Relaxed structures: BaSrBiBr

In BaSrBiBr, every Sr atom was replaced by Mg, Zn or Cd. Each began in the structure of BaSrBiBr, and the atoms and the lattice relaxed within its symmetry.

BaSrBiBr (R-3m), relaxed in optB88-vdW (VASP):
{"group": "R-3m", "cell": {"a": 5.475, "c": 38.708}, "sites": [["Ba", "6c", 0, 0, 0.1106], ["Bi", "6c", 0, 0, 0.3914], ["Br", "6c", 0, 0, 0.1967], ["Sr", "6c", 0, 0, 0.301]]}

BaSrBiBr (R-3m), relaxed in MS0 (VASP):
{"group": "R-3m", "cell": {"a": 5.489, "c": 39.254}, "sites": [["Ba", "6c", 0, 0, 0.1104], ["Bi", "6c", 0, 0, 0.3908], ["Br", "6c", 0, 0, 0.1963], ["Sr", "6c", 0, 0, 0.301]]}

BaSrBiBr (R-3m), relaxed in r2SCAN+SOC (our DFT code):
{"group": "R-3m", "cell": {"a": 5.484, "c": 39.057}, "sites": [["Ba", "6c", 0, 0, 0.1104], ["Bi", "6c", 0, 0, 0.3908], ["Br", "6c", 0, 0, 0.1964], ["Sr", "6c", 0, 0, 0.301]]}

BaSrBiBr (R-3m), relaxed in HSE06 (our DFT code):
{"group": "R-3m", "cell": {"a": 5.485, "c": 39.095}, "sites": [["Ba", "6c", 0, 0, 0.1104], ["Bi", "6c", 0, 0, 0.3908], ["Br", "6c", 0, 0, 0.1964], ["Sr", "6c", 0, 0, 0.3011]]}

BaSrBiBr (R-3m), relaxed in TPSSh (VASP):
{"group": "R-3m", "cell": {"a": 5.495, "c": 38.978}, "sites": [["Ba", "6c", 0, 0, 0.1106], ["Bi", "6c", 0, 0, 0.3911], ["Br", "6c", 0, 0, 0.1967], ["Sr", "6c", 0, 0, 0.3008]]}

BaMgBiBr (R-3m), relaxed in PBEsol (our DFT code):
{"group": "R-3m", "cell": {"a": 4.966, "c": 38.917}, "sites": [["Ba", "6c", 0, 0, 0.1041], ["Bi", "6c", 0, 0, 0.383], ["Br", "6c", 0, 0, 0.1949], ["Mg", "6c", 0, 0, 0.3073]]}

BaMgBiBr (R-3m), relaxed in optB88-vdW (VASP):
{"group": "R-3m", "cell": {"a": 4.999, "c": 39.686}, "sites": [["Ba", "6c", 0, 0, 0.1034], ["Bi", "6c", 0, 0, 0.3824], ["Br", "6c", 0, 0, 0.195], ["Mg", "6c", 0, 0, 0.3076]]}

BaMgBiBr (R-3m), relaxed in r2SCAN+SOC (our DFT code):
{"group": "R-3m", "cell": {"a": 4.99, "c": 40.086}, "sites": [["Ba", "6c", 0, 0, 0.1025], ["Bi", "6c", 0, 0, 0.3814], ["Br", "6c", 0, 0, 0.1957], ["Mg", "6c", 0, 0, 0.3081]]}

BaMgBiBr (R-3m), relaxed in HSE06 (our DFT code):
{"group": "R-3m", "cell": {"a": 4.96, "c": 40.961}, "sites": [["Ba", "6c", 0, 0, 0.1006], ["Bi", "6c", 0, 0, 0.3804], ["Br", "6c", 0, 0, 0.1976], ["Mg", "6c", 0, 0, 0.3085]]}

BaZnBiBr (R-3m), relaxed in PBEsol (our DFT code):
{"group": "R-3m", "cell": {"a": 4.768, "c": 40.438}, "sites": [["Ba", "6c", 0, 0, 0.0978], ["Bi", "6c", 0, 0, 0.3767], ["Br", "6c", 0, 0, 0.1978], ["Zn", "6c", 0, 0, 0.307]]}

BaZnBiBr (R-3m), relaxed in optB88-vdW (VASP):
{"group": "R-3m", "cell": {"a": 4.874, "c": 40.091}, "sites": [["Ba", "6c", 0, 0, 0.0998], ["Bi", "6c", 0, 0, 0.378], ["Br", "6c", 0, 0, 0.1962], ["Zn", "6c", 0, 0, 0.3062]]}

BaZnBiBr (R-3m), relaxed in r2SCAN+SOC (our DFT code):
{"group": "R-3m", "cell": {"a": 4.817, "c": 41.612}, "sites": [["Ba", "6c", 0, 0, 0.0963], ["Bi", "6c", 0, 0, 0.3758], ["Br", "6c", 0, 0, 0.1992], ["Zn", "6c", 0, 0, 0.3077]]}

BaZnBiBr (R-3m), relaxed in HSE06 (our DFT code):
{"group": "R-3m", "cell": {"a": 4.79, "c": 43.451}, "sites": [["Ba", "6c", 0, 0, 0.0933], ["Bi", "6c", 0, 0, 0.3745], ["Br", "6c", 0, 0, 0.2033], ["Zn", "6c", 0, 0, 0.3089]]}

BaCdBiBr (R-3m), relaxed in PBEsol (our DFT code):
{"group": "R-3m", "cell": {"a": 4.986, "c": 38.593}, "sites": [["Ba", "6c", 0, 0, 0.1041], ["Bi", "6c", 0, 0, 0.3833], ["Br", "6c", 0, 0, 0.1948], ["Cd", "6c", 0, 0, 0.3056]]}

BaCdBiBr (R-3m), relaxed in optB88-vdW (VASP):
{"group": "R-3m", "cell": {"a": 5.063, "c": 39.102}, "sites": [["Ba", "6c", 0, 0, 0.1043], ["Bi", "6c", 0, 0, 0.3837], ["Br", "6c", 0, 0, 0.1948], ["Cd", "6c", 0, 0, 0.3055]]}

BaCdBiBr (R-3m), relaxed in MS0 (VASP):
{"group": "R-3m", "cell": {"a": 5.0, "c": 40.202}, "sites": [["Ba", "6c", 0, 0, 0.1018], ["Bi", "6c", 0, 0, 0.3811], ["Br", "6c", 0, 0, 0.1963], ["Cd", "6c", 0, 0, 0.3063]]}

BaCdBiBr (R-3m), relaxed in r2SCAN+SOC (our DFT code):
{"group": "R-3m", "cell": {"a": 5.055, "c": 39.404}, "sites": [["Ba", "6c", 0, 0, 0.1035], ["Bi", "6c", 0, 0, 0.3827], ["Br", "6c", 0, 0, 0.1953], ["Cd", "6c", 0, 0, 0.306]]}

BaCdBiBr (R-3m), relaxed in HSE06 (our DFT code):
{"group": "R-3m", "cell": {"a": 4.96, "c": 40.988}, "sites": [["Ba", "6c", 0, 0, 0.1009], ["Bi", "6c", 0, 0, 0.3821], ["Br", "6c", 0, 0, 0.1972], ["Cd", "6c", 0, 0, 0.3078]]}

BaCdBiBr (R-3m), held on the lattice of BaSrBiBr, relaxed in r2SCAN (our DFT code):
{"group": "R-3m", "cell": {"a": 5.491, "c": 39.029}, "sites": [["Ba", "6c", 0, 0, 0.1048], ["Bi", "6c", 0, 0, 0.3816], ["Br", "6c", 0, 0, 0.1965], ["Cd", "6c", 0, 0, 0.3048]]}

BaCdBiBr (R-3m), held on the lattice of BaSrBiBr, relaxed in PBEsol (our DFT code):
{"group": "R-3m", "cell": {"a": 5.431, "c": 38.144}, "sites": [["Ba", "6c", 0, 0, 0.1055], ["Bi", "6c", 0, 0, 0.3812], ["Br", "6c", 0, 0, 0.1962], ["Cd", "6c", 0, 0, 0.3029]]}

BaCdBiBr (R-3m), held on the lattice of BaSrBiBr, relaxed in optB88-vdW (VASP):
{"group": "R-3m", "cell": {"a": 5.475, "c": 38.707}, "sites": [["Ba", "6c", 0, 0, 0.1058], ["Bi", "6c", 0, 0, 0.3829], ["Br", "6c", 0, 0, 0.196], ["Cd", "6c", 0, 0, 0.304]]}

BaCdBiBr (R-3m), held on the lattice of BaSrBiBr, relaxed in r2SCAN+SOC (our DFT code):
{"group": "R-3m", "cell": {"a": 5.484, "c": 39.054}, "sites": [["Ba", "6c", 0, 0, 0.105], ["Bi", "6c", 0, 0, 0.3815], ["Br", "6c", 0, 0, 0.1963], ["Cd", "6c", 0, 0, 0.3042]]}

BaCdBiBr (R-3m), held on the lattice of BaSrBiBr, relaxed in HSE06 (our DFT code):
{"group": "R-3m", "cell": {"a": 5.486, "c": 39.089}, "sites": [["Ba", "6c", 0, 0, 0.1047], ["Bi", "6c", 0, 0, 0.3814], ["Br", "6c", 0, 0, 0.1968], ["Cd", "6c", 0, 0, 0.305]]}
